Relaxed structures: Sc3Hf5N8

One point defect at a time was put into Sc3Hf5N8: N vacancy (next to 4 Hf and 2 Sc); Sc vacancy; Hf vacancy (site 2 of 3). The perfect cell has 32 atoms. Its lattice was held, and the atoms relaxed.

A neutral N vacancy (next to 4 Hf and 2 Sc) in Sc3Hf5N8 (R-3m), 32-atom cell, relaxed in r2SCAN:
31
Lattice="-6.3799 0 0 3.1899 -5.5251 0 3.1899 -1.8417 10.4252" pbc="T T T"
Hf -4.786 -2.745 0.009
Hf -6.337 -0.025 0.032
Hf -3.206 -0.008 0.009
N -3.176 -3.671 1.31
N -0.01 -3.677 1.299
N -4.776 -0.926 1.299
N -1.599 -0.94 1.31
Sc -1.594 -4.6 2.595
Sc 1.595 -4.604 2.589
Hf -3.19 -1.842 2.584
Sc -0.003 -1.844 2.595
N -0.001 -5.537 3.921
N 3.192 -5.526 3.939
N -1.604 -2.757 3.92
N 1.605 -2.756 3.921
Hf 1.599 -6.446 5.226
Hf 4.785 -6.446 5.234
Hf -0.002 -3.682 5.225
Hf 3.192 -3.687 5.226
N -1.601 -4.603 6.492
N 1.591 -4.602 6.512
N -3.187 -1.843 6.479
N -0.004 -1.837 6.492
Sc 0.033 -5.501 7.793
Hf 3.151 -5.503 7.798
Sc -1.595 -2.763 7.836
Sc 1.59 -2.804 7.793
N 1.587 -6.443 9.129
N 0.002 -3.685 9.147
N 3.183 -3.678 9.129
Hf 1.597 -4.605 10.406

A neutral N vacancy (next to 4 Hf and 2 Sc) in Sc3Hf5N8 (R-3m), 32-atom cell, relaxed in PBEsol:
31
Lattice="-6.3418 0 0 3.1709 -5.4922 0 3.1709 -1.8307 10.3623" pbc="T T T"
Hf -4.757 -2.72 0.015
Hf -6.296 -0.026 0.032
Hf -3.194 -0.012 0.015
N -3.163 -3.654 1.298
N -0.006 -3.658 1.29
N -4.751 -0.919 1.291
N -1.587 -0.926 1.298
Sc -1.586 -4.573 2.581
Sc 1.585 -4.577 2.575
Hf -3.17 -1.831 2.573
Sc -0.003 -1.833 2.581
N -0.001 -5.5 3.894
N 3.173 -5.493 3.908
N -1.592 -2.742 3.892
N 1.592 -2.741 3.894
Hf 1.589 -6.408 5.192
Hf 4.757 -6.408 5.199
Hf -0.002 -3.66 5.191
Hf 3.173 -3.664 5.192
N -1.59 -4.578 6.463
N 1.581 -4.574 6.479
N -3.17 -1.831 6.45
N -0.001 -1.827 6.463
Sc 0.037 -5.467 7.743
Hf 3.129 -5.468 7.746
Sc 1.582 -2.791 7.743
Sc -1.586 -2.746 7.787
N 1.58 -6.405 9.071
N 0.001 -3.662 9.085
N 3.166 -3.658 9.071
Hf 1.586 -4.577 10.345

A neutral Sc vacancy in Sc3Hf5N8 (R-3m), 32-atom cell, relaxed in r2SCAN:
{"group": "C2/m", "cell": {"a": 11.05, "b": 6.38, "c": 11.057, "beta": 109.46}, "sites": [["Hf", "2b", 0, 0.5, 0], ["Hf", "2c", 0, 0, 0.5], ["Hf", "4i", 0.2456, 0.5, 0.7452], ["Hf", "4i", 0.249, 0.5, 0.2466], ["Hf", "8j", 0.0009, 0.2544, 0.2555], ["N", "4i", 0.1225, 0, 0.8728], ["N", "4i", 0.1231, 0.5, 0.8722], ["N", "4i", 0.1247, 0, 0.3757], ["N", "4i", 0.1287, 0.5, 0.3648], ["N", "8j", 0.1246, 0.2491, 0.1261], ["N", "8j", 0.1292, 0.2383, 0.6319], ["Sc", "2a", 0, 0, 0], ["Sc", "4e", 0.25, 0.25, 0], ["Sc", "4f", 0.25, 0.25, 0.5]]}

A neutral Sc vacancy in Sc3Hf5N8 (R-3m), 32-atom cell, relaxed in PBEsol:
{"group": "C2/m", "cell": {"a": 10.984, "b": 6.342, "c": 10.99, "beta": 109.46}, "sites": [["Hf", "2b", 0, 0.5, 0], ["Hf", "2c", 0, 0, 0.5], ["Hf", "4i", 0.2458, 0.5, 0.7453], ["Hf", "4i", 0.2491, 0.5, 0.2466], ["Hf", "8j", 0.0009, 0.2541, 0.2552], ["N", "4i", 0.1228, 0, 0.8732], ["N", "4i", 0.1235, 0.5, 0.8727], ["N", "4i", 0.1251, 0, 0.376], ["N", "4i", 0.1286, 0.5, 0.366], ["N", "8j", 0.1246, 0.2488, 0.1258], ["N", "8j", 0.1288, 0.2395, 0.631], ["Sc", "2a", 0, 0, 0], ["Sc", "4e", 0.25, 0.25, 0], ["Sc", "4f", 0.25, 0.25, 0.5]]}

A neutral Hf vacancy (site 2 of 3) in Sc3Hf5N8 (R-3m), 32-atom cell, relaxed in r2SCAN:
{"group": "R-3m", "cell": {"a": 6.38, "c": 31.276}, "sites": [["Hf", "3a", 0, 0, 0], ["Hf", "6c", 0, 0, 0.2514], ["Hf", "18h", 0.0065, 0.5032, 0.2478], ["N", "6c", 0, 0, 0.1249], ["N", "6c", 0, 0, 0.3764], ["N", "18h", 0.0055, 0.5027, 0.6247], ["N", "18h", 0.0136, 0.5068, 0.8784], ["Sc", "9d", 0, 0.5, 0.5], ["Sc", "9e", 0, 0.5, 0]]}

A neutral Hf vacancy (site 2 of 3) in Sc3Hf5N8 (R-3m), 32-atom cell, relaxed in PBEsol:
{"group": "R-3m", "cell": {"a": 6.342, "c": 31.087}, "sites": [["Hf", "3b", 0, 0, 0.5], ["Hf", "6c", 0, 0, 0.2487], ["Hf", "18h", 0.0061, 0.5031, 0.7479], ["N", "6c", 0, 0, 0.1238], ["N", "6c", 0, 0, 0.375], ["N", "18h", 0.0047, 0.5024, 0.1248], ["N", "18h", 0.0126, 0.5063, 0.3779], ["Sc", "9d", 0, 0.5, 0.5], ["Sc", "9e", 0, 0.5, 0]]}
